Relaxed structures: TiPtSe3Te

In TiPtSe3Te, one Pt atom in 4 was replaced by Rh, In or Sb. All runs used one cell of 24 atoms, in which the atoms and the lattice relaxed.

TiPtSe3Te (P3m1), relaxed in rVV10 (VASP):
{"group": "P3m1", "cell": {"a": 3.804, "c": 11.46}, "sites": [["Pt", "1a", 0, 0, 0.9904], ["Se", "1b", "1/3", "2/3", 0.3775], ["Se", "1b", "1/3", "2/3", 0.8701], ["Se", "1c", "2/3", "1/3", 0.6332], ["Te", "1c", "2/3", "1/3", 0.123], ["Ti", "1a", 0, 0, 0.5059]]}

TiPtSe3Te (P3m1), relaxed in LDA (our DFT code):
{"group": "P3m1", "cell": {"a": 3.685, "c": 10.857}, "sites": [["Pt", "1a", 0, 0, 0.9897], ["Se", "1b", "1/3", "2/3", 0.3728], ["Se", "1b", "1/3", "2/3", 0.8673], ["Se", "1c", "2/3", "1/3", 0.638], ["Te", "1c", "2/3", "1/3", 0.1266], ["Ti", "1a", 0, 0, 0.5057]]}

TiPtSe3Te (P3m1), relaxed in HSE06+D3(BJ) (our DFT code):
{"group": "P3m1", "cell": {"a": 3.676, "c": 10.948}, "sites": [["Pt", "1a", 0, 0, 0.0094], ["Se", "1b", "1/3", "2/3", 0.131], ["Se", "1b", "1/3", "2/3", 0.6273], ["Se", "1c", "2/3", "1/3", 0.3634], ["Te", "1c", "2/3", "1/3", 0.8742], ["Ti", "1a", 0, 0, 0.4946]]}

TiPtSe3Te (P3m1), relaxed in optB88-vdW (CP2K):
{"group": "P3m1", "cell": {"a": 3.784, "c": 11.627}, "sites": [["Pt", "1a", 0, 0, 0.989], ["Se", "1b", "1/3", "2/3", 0.3801], ["Se", "1b", "1/3", "2/3", 0.8717], ["Se", "1c", "2/3", "1/3", 0.631], ["Te", "1c", "2/3", "1/3", 0.1219], ["Ti", "1a", 0, 0, 0.5063]]}

Rh substituting for Pt in TiPtSe3Te (P3m1), 1 in 4, relaxed in r2SCAN+D3(BJ) (our DFT code):
{"group": "P3m1", "cell": {"a": 7.412, "c": 11.444}, "sites": [["Pt", "3d", 0.5001, 0.0001, 0.9873], ["Rh", "1a", 0, 0, 0.9875], ["Se", "1b", "1/3", "2/3", 0.6341], ["Se", "1c", "2/3", "1/3", 0.3818], ["Se", "1c", "2/3", "1/3", 0.8709], ["Se", "3d", 0.1647, 0.3295, 0.871], ["Se", "3d", 0.1666, 0.3332, 0.3807], ["Se", "3d", 0.3327, 0.1663, 0.6346], ["Te", "1b", "1/3", "2/3", 0.118], ["Te", "3d", 0.3295, 0.1648, 0.1189], ["Ti", "1a", 0, 0, 0.5074], ["Ti", "3d", 0.5, 0, 0.5076]]}

Rh substituting for Pt in TiPtSe3Te (P3m1), 1 in 4, relaxed in rVV10 (VASP):
{"group": "P3m1", "cell": {"a": 7.557, "c": 11.525}, "sites": [["Pt", "3d", 0.5001, 0.0001, 0.9882], ["Rh", "1a", 0, 0, 0.9881], ["Se", "1b", "1/3", "2/3", 0.6344], ["Se", "1c", "2/3", "1/3", 0.38], ["Se", "1c", "2/3", "1/3", 0.8689], ["Se", "3d", 0.1643, 0.3287, 0.8692], ["Se", "3d", 0.1666, 0.3332, 0.3788], ["Se", "3d", 0.3327, 0.1663, 0.635], ["Te", "1b", "1/3", "2/3", 0.1215], ["Te", "3d", 0.3289, 0.1645, 0.1221], ["Ti", "1a", 0, 0, 0.5066], ["Ti", "3d", 0.5, 0.0001, 0.5069]]}

Rh substituting for Pt in TiPtSe3Te (P3m1), 1 in 4, relaxed in LDA (our DFT code):
{"group": "P3m1", "cell": {"a": 7.31, "c": 10.96}, "sites": [["Pt", "3d", 0.5001, 0.0001, 0.9874], ["Rh", "1a", 0, 0, 0.9874], ["Se", "1b", "1/3", "2/3", 0.639], ["Se", "1c", "2/3", "1/3", 0.3758], ["Se", "1c", "2/3", "1/3", 0.866], ["Se", "3d", 0.164, 0.3281, 0.8667], ["Se", "3d", 0.1665, 0.3331, 0.3744], ["Se", "3d", 0.3326, 0.1663, 0.6397], ["Te", "1b", "1/3", "2/3", 0.125], ["Te", "3d", 0.3284, 0.1642, 0.1251], ["Ti", "1a", 0, 0, 0.5065], ["Ti", "3d", 0.5, 0.0001, 0.5067]]}

Rh substituting for Pt in TiPtSe3Te (P3m1), 1 in 4, relaxed in HSE06+D3(BJ) (our DFT code):
{"group": "P3m1", "cell": {"a": 7.313, "c": 10.94}, "sites": [["Pt", "3d", 0.5001, 0.0001, 0.9877], ["Rh", "1a", 0, 0, 0.9885], ["Se", "1b", "1/3", "2/3", 0.6389], ["Se", "1c", "2/3", "1/3", 0.3755], ["Se", "1c", "2/3", "1/3", 0.867], ["Se", "3d", 0.1646, 0.3292, 0.8672], ["Se", "3d", 0.1666, 0.3331, 0.3742], ["Se", "3d", 0.3325, 0.1662, 0.6395], ["Te", "1b", "1/3", "2/3", 0.1237], ["Te", "3d", 0.3295, 0.1648, 0.1245], ["Ti", "1a", 0, 0, 0.5065], ["Ti", "3d", 0.5001, 0.0002, 0.5069]]}

Rh substituting for Pt in TiPtSe3Te (P3m1), 1 in 4, relaxed in optB88-vdW (CP2K):
{"group": "P3m1", "cell": {"a": 7.52, "c": 11.684}, "sites": [["Pt", "3d", 0.5, 0.0001, 0.9865], ["Rh", "1a", 0, 0, 0.9847], ["Se", "1b", "1/3", "2/3", 0.6327], ["Se", "1c", "2/3", "1/3", 0.3828], ["Se", "1c", "2/3", "1/3", 0.8702], ["Se", "3d", 0.1649, 0.3298, 0.8701], ["Se", "3d", 0.1666, 0.3332, 0.3817], ["Se", "3d", 0.3328, 0.1664, 0.6333], ["Te", "1b", "1/3", "2/3", 0.1205], ["Te", "3d", 0.3295, 0.1647, 0.1213], ["Ti", "1a", 0, 0, 0.5076], ["Ti", "3d", 0.5, 0, 0.5075]]}

In substituting for Pt in TiPtSe3Te (P3m1), 1 in 4, relaxed in r2SCAN+D3(BJ) (our DFT code):
{"group": "P3m1", "cell": {"a": 7.43, "c": 11.89}, "sites": [["In", "1a", 0, 0, 0.9643], ["Pt", "3d", 0.0003, 0.5001, 0.9915], ["Se", "1b", "1/3", "2/3", 0.6249], ["Se", "1c", "2/3", "1/3", 0.3872], ["Se", "1c", "2/3", "1/3", 0.878], ["Se", "3d", 0.1663, 0.3326, 0.3842], ["Se", "3d", 0.1809, 0.3619, 0.8673], ["Se", "3d", 0.3325, 0.1663, 0.6297], ["Te", "1b", "1/3", "2/3", 0.1171], ["Te", "3d", 0.3482, 0.1741, 0.1272], ["Ti", "1a", 0, 0, 0.5063], ["Ti", "3d", 0.5005, 0.001, 0.5074]]}

In substituting for Pt in TiPtSe3Te (P3m1), 1 in 4, relaxed in rVV10 (VASP):
{"group": "P3m1", "cell": {"a": 7.587, "c": 11.845}, "sites": [["In", "1a", 0, 0, 0.9617], ["Pt", "3d", 0.0002, 0.5001, 0.9923], ["Se", "1b", "1/3", "2/3", 0.6255], ["Se", "1c", "2/3", "1/3", 0.3849], ["Se", "1c", "2/3", "1/3", 0.8755], ["Se", "3d", 0.1662, 0.3325, 0.3819], ["Se", "3d", 0.1813, 0.3627, 0.864], ["Se", "3d", 0.3326, 0.1663, 0.6319], ["Te", "1b", "1/3", "2/3", 0.1216], ["Te", "3d", 0.3464, 0.1732, 0.131], ["Ti", "1a", 0, 0, 0.5053], ["Ti", "3d", 0.5011, 0.0022, 0.5074]]}

In substituting for Pt in TiPtSe3Te (P3m1), 1 in 4, relaxed in LDA (our DFT code):
{"group": "P3m1", "cell": {"a": 7.339, "c": 11.254}, "sites": [["In", "1a", 0, 0, 0.9633], ["Pt", "3d", 0.0002, 0.5001, 0.9913], ["Se", "1b", "1/3", "2/3", 0.6289], ["Se", "1c", "2/3", "1/3", 0.3809], ["Se", "1c", "2/3", "1/3", 0.8726], ["Se", "3d", 0.1662, 0.3323, 0.3779], ["Se", "3d", 0.1814, 0.3629, 0.861], ["Se", "3d", 0.3329, 0.1664, 0.6366], ["Te", "1b", "1/3", "2/3", 0.1249], ["Te", "3d", 0.3458, 0.1729, 0.1339], ["Ti", "1a", 0, 0, 0.5065], ["Ti", "3d", 0.501, 0.002, 0.5069]]}

In substituting for Pt in TiPtSe3Te (P3m1), 1 in 4, relaxed in HSE06+D3(BJ) (our DFT code):
{"group": "P3m1", "cell": {"a": 7.317, "c": 11.394}, "sites": [["In", "1a", 0, 0, 0.9649], ["Pt", "3d", 0.0002, 0.5001, 0.9915], ["Se", "1b", "1/3", "2/3", 0.6286], ["Se", "1c", "2/3", "1/3", 0.3819], ["Se", "1c", "2/3", "1/3", 0.8737], ["Se", "3d", 0.1661, 0.3322, 0.3783], ["Se", "3d", 0.1809, 0.3618, 0.8624], ["Se", "3d", 0.3325, 0.1663, 0.6352], ["Te", "1b", "1/3", "2/3", 0.123], ["Te", "3d", 0.3461, 0.173, 0.1329], ["Ti", "1a", 0, 0, 0.5066], ["Ti", "3d", 0.5006, 0.0012, 0.5068]]}

In substituting for Pt in TiPtSe3Te (P3m1), 1 in 4, relaxed in optB88-vdW (CP2K):
{"group": "P3m1", "cell": {"a": 7.552, "c": 12.009}, "sites": [["In", "1a", 0, 0, 0.9638], ["Pt", "3d", 0.0001, 0.5001, 0.9912], ["Se", "1b", "1/3", "2/3", 0.6239], ["Se", "1c", "2/3", "1/3", 0.3864], ["Se", "1c", "2/3", "1/3", 0.8773], ["Se", "3d", 0.1664, 0.3327, 0.3841], ["Se", "3d", 0.1813, 0.3627, 0.8662], ["Se", "3d", 0.3326, 0.1663, 0.6293], ["Te", "1b", "1/3", "2/3", 0.1205], ["Te", "3d", 0.3463, 0.1731, 0.1294], ["Ti", "1a", 0, 0, 0.5048], ["Ti", "3d", 0.5012, 0.0023, 0.5077]]}

Sb substituting for Pt in TiPtSe3Te (P3m1), 1 in 4, relaxed in r2SCAN+D3(BJ) (our DFT code):
{"group": "P3m1", "cell": {"a": 7.431, "c": 11.949}, "sites": [["Pt", "3d", 0.0003, 0.5001, 0.9926], ["Sb", "1a", 0, 0, 0.9787], ["Se", "1b", "1/3", "2/3", 0.6246], ["Se", "1c", "2/3", "1/3", 0.3861], ["Se", "1c", "2/3", "1/3", 0.8786], ["Se", "3d", 0.1666, 0.3332, 0.3827], ["Se", "3d", 0.1794, 0.3588, 0.8679], ["Se", "3d", 0.3323, 0.1662, 0.6271], ["Te", "1b", "1/3", "2/3", 0.1194], ["Te", "3d", 0.3506, 0.1753, 0.1262], ["Ti", "1a", 0, 0, 0.505], ["Ti", "3d", 0.5001, 0.0002, 0.506]]}

Sb substituting for Pt in TiPtSe3Te (P3m1), 1 in 4, relaxed in rVV10 (VASP):
{"group": "P3m1", "cell": {"a": 7.604, "c": 11.836}, "sites": [["Pt", "3d", 0.0003, 0.5001, 0.9925], ["Sb", "1a", 0, 0, 0.9769], ["Se", "1b", "1/3", "2/3", 0.6261], ["Se", "1c", "2/3", "1/3", 0.3834], ["Se", "1c", "2/3", "1/3", 0.8751], ["Se", "3d", 0.1666, 0.3333, 0.3808], ["Se", "3d", 0.1805, 0.3609, 0.8635], ["Se", "3d", 0.3324, 0.1662, 0.6302], ["Te", "1b", "1/3", "2/3", 0.1233], ["Te", "3d", 0.3491, 0.1745, 0.13], ["Ti", "1a", 0, 0, 0.5035], ["Ti", "3d", 0.5009, 0.0019, 0.5069]]}

Sb substituting for Pt in TiPtSe3Te (P3m1), 1 in 4, relaxed in LDA (our DFT code):
{"group": "P3m1", "cell": {"a": 7.364, "c": 11.198}, "sites": [["Pt", "3d", 0.0005, 0.5002, 0.9918], ["Sb", "1a", 0, 0, 0.9764], ["Se", "1b", "1/3", "2/3", 0.6311], ["Se", "1c", "2/3", "1/3", 0.3784], ["Se", "1c", "2/3", "1/3", 0.872], ["Se", "3d", 0.1668, 0.3336, 0.3763], ["Se", "3d", 0.1806, 0.3611, 0.8604], ["Se", "3d", 0.3329, 0.1664, 0.6351], ["Te", "1b", "1/3", "2/3", 0.1272], ["Te", "3d", 0.3479, 0.174, 0.1333], ["Ti", "1a", 0, 0, 0.5049], ["Ti", "3d", 0.5007, 0.0013, 0.5064]]}

Sb substituting for Pt in TiPtSe3Te (P3m1), 1 in 4, relaxed in HSE06+D3(BJ) (our DFT code):
{"group": "P3m1", "cell": {"a": 7.318, "c": 11.405}, "sites": [["Pt", "3d", 0.0003, 0.5001, 0.9922], ["Sb", "1a", 0, 0, 0.9783], ["Se", "1b", "1/3", "2/3", 0.6296], ["Se", "1c", "2/3", "1/3", 0.3806], ["Se", "1c", "2/3", "1/3", 0.8733], ["Se", "3d", 0.1665, 0.333, 0.3764], ["Se", "3d", 0.1788, 0.3576, 0.863], ["Se", "3d", 0.3321, 0.1661, 0.6331], ["Te", "1b", "1/3", "2/3", 0.1257], ["Te", "3d", 0.3499, 0.175, 0.1321], ["Ti", "1a", 0, 0, 0.5054], ["Ti", "3d", 0.5, 0.0001, 0.5056]]}

Sb substituting for Pt in TiPtSe3Te (P3m1), 1 in 4, relaxed in optB88-vdW (CP2K):
{"group": "P3m1", "cell": {"a": 7.578, "c": 11.998}, "sites": [["Pt", "3d", 0.0004, 0.5002, 0.9921], ["Sb", "1a", 0, 0, 0.9785], ["Se", "1b", "1/3", "2/3", 0.623], ["Se", "1c", "2/3", "1/3", 0.3844], ["Se", "1c", "2/3", "1/3", 0.8777], ["Se", "3d", 0.1667, 0.3335, 0.3827], ["Se", "3d", 0.1813, 0.3625, 0.8663], ["Se", "3d", 0.3322, 0.1661, 0.6272], ["Te", "1b", "1/3", "2/3", 0.1225], ["Te", "3d", 0.3487, 0.1744, 0.1286], ["Ti", "1a", 0, 0, 0.4998], ["Ti", "3d", 0.5021, 0.0042, 0.5077]]}
